Relaxed structures: Cr3B4

Films of Cr3B4 with (100) faces were cut to different thicknesses. Each has the bulk's composition, and bare surfaces. The in-plane lattice was held at the bulk's, and all atoms relaxed.

The (100) surface of Cr3B4 (Immm), 4.3 Å film, relaxed in PBEsol (GPAW) (doubtful):
21
Lattice="12.9374 0 0 0 2.9233 0 0 0 15.8819" pbc="T T F"
B 0.848 0 6.386
B 12.089 0 6.386
B 1.734 1.462 6.538
B 11.203 1.462 6.538
Cr 3.979 1.462 6.614
Cr 8.958 1.462 6.614
Cr 6.469 0 6.673
Cr 2.374 0 7.941
B 4.622 0 7.941
B 8.315 0 7.941
Cr 10.563 0 7.941
Cr 0 1.462 7.941
B 5.593 1.462 7.941
B 7.344 1.462 7.941
Cr 6.469 0 9.209
B 1.734 1.462 9.344
Cr 3.979 1.462 9.268
Cr 8.958 1.462 9.268
B 11.203 1.462 9.344
B 0.848 0 9.496
B 12.089 0 9.496

The (100) surface of Cr3B4 (Immm), 5.8 Å film, relaxed in PBEsol (GPAW) (doubtful):
28
Lattice="12.9374 0 0 0 2.9233 0 0 0 17.3228" pbc="T T F"
B 0.858 0 6.368
B 12.08 0 6.368
B 1.739 1.462 6.502
B 11.198 1.462 6.502
Cr 6.469 0 6.732
Cr 3.997 1.462 6.652
Cr 8.94 1.462 6.652
Cr 2.421 0 7.86
B 4.654 0 7.937
B 8.283 0 7.937
Cr 10.516 0 7.86
Cr 0 1.462 7.891
B 5.606 1.462 7.961
B 7.331 1.462 7.961
B 0.863 0 9.362
Cr 6.469 0 9.431
B 12.075 0 9.362
B 1.814 1.462 9.385
B 11.123 1.462 9.385
Cr 4.047 1.462 9.463
Cr 8.89 1.462 9.463
Cr 0 1.462 10.591
Cr 2.472 0 10.671
Cr 10.466 0 10.671
B 4.729 0 10.82
B 8.208 0 10.82
B 5.611 1.462 10.955
B 7.326 1.462 10.955

The (100) surface of Cr3B4 (Immm), 7.2 Å film, relaxed in PBEsol (GPAW) (doubtful):
35
Lattice="12.9374 0 0 0 2.9233 0 0 0 18.7637" pbc="T T F"
B 0.855 0 6.395
B 12.082 0 6.395
B 1.73 1.462 6.538
B 11.207 1.462 6.538
Cr 3.974 1.462 6.619
Cr 8.964 1.462 6.619
Cr 6.469 0 6.665
Cr 2.412 0 7.921
B 4.651 0 7.893
B 8.286 0 7.893
Cr 10.525 0 7.921
B 5.605 1.462 7.898
B 7.332 1.462 7.898
Cr 0 1.462 7.971
B 0.854 0 9.382
Cr 6.469 0 9.382
B 12.084 0 9.382
B 1.793 1.462 9.382
Cr 4.046 1.462 9.382
Cr 8.891 1.462 9.382
B 11.144 1.462 9.382
Cr 2.412 0 10.843
Cr 10.525 0 10.843
Cr 0 1.462 10.793
B 4.651 0 10.87
B 8.286 0 10.87
B 5.605 1.462 10.865
B 7.332 1.462 10.865
Cr 6.469 0 12.098
Cr 3.974 1.462 12.145
Cr 8.964 1.462 12.145
B 1.73 1.462 12.226
B 11.207 1.462 12.226
B 0.855 0 12.369
B 12.082 0 12.369
